Relaxed structures: TiSe

Films of TiSe with (11-20) faces were cut to different thicknesses. Each has the bulk's composition, and bare surfaces. The in-plane lattice was held at the bulk's, and all atoms relaxed.

The (11-20) surface of TiSe (P63/mmc), 5.0 Å film, relaxed in r2SCAN:
12
Lattice="6.7425 0 0 0 5.9377 0 0 0 16.3568" pbc="T T F"
Se 5.057 1.101 6.275
Se 1.686 4.837 6.275
Ti 0 2.969 6.842
Ti 3.371 2.969 6.842
Ti 0 0 8.178
Ti 3.371 0 8.178
Se 1.686 1.815 8.178
Se 5.057 4.122 8.178
Ti 0 2.969 9.515
Ti 3.371 2.969 9.515
Se 5.057 1.101 10.082
Se 1.686 4.837 10.082

The (11-20) surface of TiSe (P63/mmc), 5.0 Å film, relaxed in PBEsol:
12
Lattice="6.7552 0 0 0 5.815 0 0 0 16.3568" pbc="T T F"
Se 5.066 1.044 6.321
Se 1.689 4.771 6.321
Ti 0 2.908 6.833
Ti 3.378 2.908 6.833
Ti 0 0 8.178
Ti 3.378 0 8.178
Se 1.689 1.811 8.178
Se 5.066 4.004 8.178
Ti 0 2.908 9.524
Ti 3.378 2.908 9.524
Se 5.066 1.044 10.036
Se 1.689 4.771 10.036

The (11-20) surface of TiSe (P63/mmc), 6.7 Å film, relaxed in r2SCAN:
16
Lattice="6.7425 0 0 0 5.9377 0 0 0 18.0352" pbc="T T F"
Se 5.057 1.181 6.219
Se 1.686 4.757 6.219
Ti 0 2.969 6.945
Ti 3.371 2.969 6.945
Ti 0 0 8.127
Ti 3.371 0 8.127
Se 1.686 1.872 8.274
Se 5.057 4.066 8.274
Se 5.057 1.097 9.762
Se 1.686 4.84 9.762
Ti 0 2.969 9.908
Ti 3.371 2.969 9.908
Ti 0 0 11.09
Ti 3.371 0 11.09
Se 1.686 1.788 11.816
Se 5.057 4.149 11.816

The (11-20) surface of TiSe (P63/mmc), 6.7 Å film, relaxed in PBEsol:
16
Lattice="6.7552 0 0 0 5.815 0 0 0 18.0352" pbc="T T F"
Se 5.066 1.117 6.276
Se 1.689 4.698 6.276
Ti 0 2.908 6.938
Ti 3.378 2.908 6.938
Ti 0 0 8.114
Ti 3.378 0 8.114
Se 1.689 1.862 8.289
Se 5.066 3.953 8.289
Se 5.066 1.045 9.746
Se 1.689 4.77 9.746
Ti 0 2.908 9.921
Ti 3.378 2.908 9.921
Ti 0 0 11.097
Ti 3.378 0 11.097
Se 1.689 1.79 11.759
Se 5.066 4.025 11.759

The (11-20) surface of TiSe (P63/mmc), 8.4 Å film, relaxed in r2SCAN:
20
Lattice="6.7425 0 0 0 5.9377 0 0 0 19.7136" pbc="T T F"
Se 5.057 1.135 6.235
Se 1.686 4.803 6.235
Ti 0 2.969 6.873
Ti 3.371 2.969 6.873
Ti 0 0 8.084
Ti 3.371 0 8.084
Se 1.686 1.879 8.205
Se 5.057 4.058 8.205
Se 5.057 0.99 9.857
Ti 0 2.969 9.857
Ti 3.371 2.969 9.857
Se 1.686 4.948 9.857
Se 1.686 1.879 11.509
Se 5.057 4.058 11.509
Ti 0 0 11.629
Ti 3.371 0 11.629
Ti 0 2.969 12.84
Ti 3.371 2.969 12.84
Se 5.057 1.135 13.479
Se 1.686 4.803 13.479

The (11-20) surface of TiSe (P63/mmc), 8.4 Å film, relaxed in PBEsol:
20
Lattice="6.7552 0 0 0 5.815 0 0 0 19.7136" pbc="T T F"
Se 5.066 1.075 6.318
Se 1.689 4.74 6.318
Ti 0 2.908 6.889
Ti 3.378 2.908 6.889
Ti 0 0 8.142
Ti 3.378 0 8.142
Se 1.689 1.86 8.232
Se 5.066 3.955 8.232
Se 5.066 0.965 9.857
Ti 0 2.908 9.857
Ti 3.378 2.908 9.857
Se 1.689 4.85 9.857
Se 1.689 1.86 11.482
Se 5.066 3.955 11.482
Ti 0 0 11.572
Ti 3.378 0 11.572
Ti 0 2.908 12.825
Ti 3.378 2.908 12.825
Se 5.066 1.075 13.396
Se 1.689 4.74 13.396

The (11-20) surface of TiSe (P63/mmc), 10.1 Å film, relaxed in r2SCAN:
24
Lattice="6.7425 0 0 0 5.9377 0 0 0 21.392" pbc="T T F"
Se 5.057 1.133 6.191
Se 1.686 4.805 6.191
Ti 0 2.969 6.846
Ti 3.371 2.969 6.846
Ti 0 0 8.035
Ti 3.371 0 8.035
Se 1.686 1.881 8.189
Se 5.057 4.057 8.189
Se 5.057 0.99 9.809
Ti 0 2.969 9.794
Ti 3.371 2.969 9.794
Se 1.686 4.948 9.809
Ti 0 0 11.598
Ti 3.371 0 11.598
Se 1.686 1.979 11.583
Se 5.057 3.958 11.583
Se 5.057 1.088 13.203
Se 1.686 4.849 13.203
Ti 0 2.969 13.357
Ti 3.371 2.969 13.357
Ti 0 0 14.546
Ti 3.371 0 14.546
Se 1.686 1.836 15.201
Se 5.057 4.101 15.201

The (11-20) surface of TiSe (P63/mmc), 10.1 Å film, relaxed in PBEsol:
24
Lattice="6.7552 0 0 0 5.815 0 0 0 21.392" pbc="T T F"
Se 5.066 1.075 6.3
Se 1.689 4.74 6.3
Ti 0 2.908 6.887
Ti 3.378 2.908 6.887
Ti 0 0 8.116
Ti 3.378 0 8.116
Se 1.689 1.871 8.246
Se 5.066 3.944 8.246
Se 5.066 0.97 9.82
Se 1.689 4.845 9.82
Ti 0 2.908 9.882
Ti 3.378 2.908 9.882
Ti 0 0 11.51
Ti 3.378 0 11.51
Se 1.689 1.937 11.572
Se 5.066 3.878 11.572
Se 5.066 1.036 13.146
Se 1.689 4.779 13.146
Ti 0 2.908 13.276
Ti 3.378 2.908 13.276
Ti 0 0 14.505
Ti 3.378 0 14.505
Se 1.689 1.832 15.092
Se 5.066 3.983 15.092
